Ag4BrCl3 (P-43m)

Ag4BrCl3 was derived from AgBr (Fm-3m) by relaxing it anew from the zinc blende structure, then replacing 75% of the Br by Cl in an ordered pattern.

Method
r2SCAN: meta-GGA DFT (our DFT code), gave the structure
HSE06+D3(BJ): hybrid DFT (VASP), at the r2SCAN geometry
PET-MAD-S 1.6: machine-learned potential, relaxed for itself

Computing times, on virtual CPUs of a shared Intel Xeon (Granite Rapids) server
Method | k-points | One run
r2SCAN (our DFT code) | 4×4×4 | 72 s on 1 CPU
r2SCAN (VASP) | 4×4×4 | not given
r2SCAN+D3(BJ) (our DFT code) | 4×4×4 | 26 s on 1 CPU
HSE06+D3(BJ) (VASP) | 3×3×3 | not given
PET-MAD-S 1.6 | n/a | under 1 s on 1 CPU
One run is the wall time to compute the 8-atom cell from scratch, at fixed geometry with those k-points, plus any analysis of its bands, orbitals and charges, which differs between methods.

The formation energy's elemental references include the Br2 molecule.

Structure
data_Ag4BrCl3
_symmetry_space_group_name_H-M 'P-43m'
_symmetry_Int_Tables_number 215
_cell_length_a 6.051
_cell_length_b 6.051
_cell_length_c 6.051
_cell_angle_alpha 90
_cell_angle_beta 90
_cell_angle_gamma 90
loop_
_atom_site_label
_atom_site_fract_x
_atom_site_fract_y
_atom_site_fract_z
Cl1 0 0.5 0.5
Br1 0 0 0
Ag1 0.2575 0.2575 0.7425

Ag has 1 Br at 2.70 and 3 Cl at 2.59 Å.

Properties
Property | Method and value
Band gap (eV) | r2SCAN gives 1.61, HSE06+D3(BJ) gives 2.63
Formation energy (eV/atom) | r2SCAN gives −0.572, PET-MAD-S 1.6 gives −0.570
Volume per atom (Å³) | r2SCAN gives 27.69, PET-MAD-S 1.6 gives 27.79
Harmonic-mean electron mass (m_e) | r2SCAN gives 0.304
Harmonic-mean hole mass (m_e) | r2SCAN gives 0.85
Mean electronic permittivity | r2SCAN gives 3.64

In r2SCAN the gap is direct in this ordered cell; the valence edge is mainly Ag d and Cl p; the conduction edge is mainly Ag s. The tight-binding model GFN1-xTB disagrees on the harmonic-mean electron mass, giving 0.864 m_e.

Stability
At 0 K, r2SCAN finds a vibration that is very soft or unstable.